ZrFe3Co2 (Imm2)

ZrFe3Co2 was derived from ZrCo5 (F-43m) by replacing 60% of the Co by Fe in an ordered pattern.

How was it computed?
Our DFT code relaxed the cell in r2SCAN, with our DFT code's soft PAW datasets, plane waves to 500 eV, Gaussian smearing of 0.1 eV. A copy was also relaxed with the hybrid HSE06 (our DFT code) and PBEsol (our DFT code).

Computing times, on virtual CPUs of a shared AMD EPYC server
Method | k-points | One run
r2SCAN (our DFT code) | 10×10×10 | 3.8 min on 1 CPU
PBEsol (our DFT code) | 10×10×10 | 2.8 min on 1 CPU
r2SCAN-L (VASP) | 10×10×10 | not given
MS1 (VASP) | 10×10×10 | not given
r2SCAN+rVV10 (our DFT code) | 10×10×10 | 2.6 min on 1 CPU
HSE06 (our DFT code) | 8×8×8 | 3.2 min on 12 CPUs
PBEsol+DMFT (w2dynamics) | 10×10×10 | not given
One run is the wall time to compute the 6-atom cell from scratch, at fixed geometry with those k-points, plus any analysis of its bands, orbitals and charges, which differs between methods. DMFT's k-points and times are for primitive cells, which can have fewer atoms, and one run covers its bands and all the iterations of its loop.

r2SCAN tends to overstate a metal's moments. HSE06 tends to make a metal's bands too wide and its moments too large, so a GGA is often nearer to measurement. The density of states is a broadened average over interpolated bands, and can be 20% or more from the value at the Fermi level itself. Bulk ZrFe3Co2 was computed with parallel spins. At its relaxed geometry under PBEsol, one antiparallel start ends about 75 meV per magnetic atom higher, and no other order was tried.

Where are the atoms?
{"space_group": "Imm2 (No. 44)", "abc_angstrom": [4.868, 4.891, 6.672], "angles": [90, 90, 90], "sites": [["Fe", "2b", 0, 0.5, 0.2451], ["Fe", "4d", 0, 0.2486, 0.6235], ["Co", "4c", 0.251, 0, 0.3768], ["Zr", "2a", 0, 0, 0.0042]]}

What is known of its stability?
At 0 K, r2SCAN finds no imaginary vibration at the zone centre.

What does the calculation predict?
Property | Method and value
Formation energy (eV/atom) | r2SCAN gives −0.165, HSE06 gives −0.241, PBEsol gives −0.163
Spin moment per atom (μB) | r2SCAN gives 1.77, HSE06 gives 1.97, PBEsol gives 1.46
Volume per atom (Å³) | r2SCAN gives 13.24, HSE06 gives 13.98, PBEsol gives 12.46
Bulk modulus (GPa) | PBEsol gives 183
Density of states within 0.4 eV of E_F (states/eV per atom) | r2SCAN gives 0.78, HSE06 gives 0.34, PBEsol gives 1.09
Shear modulus (GPa) | PBEsol gives 81

It has no band gap in r2SCAN, and the states at the Fermi level are mainly Fe d and Co d. It has none in HSE06 either. Dynamical mean-field theory (PBEsol+DMFT in w2dynamics; U = 7.3 eV and J = 0.88 eV on Co d; U = 6.6 eV and J = 0.82 eV on Fe d) describes the paramagnet at 600 K. Such results depend on U and J. The paramagnet is a bad metal, in which d electrons of Fe scatter too strongly to form quasiparticles, so it has no mass enhancement. It has unscreened d moments of up to 2.6 μB.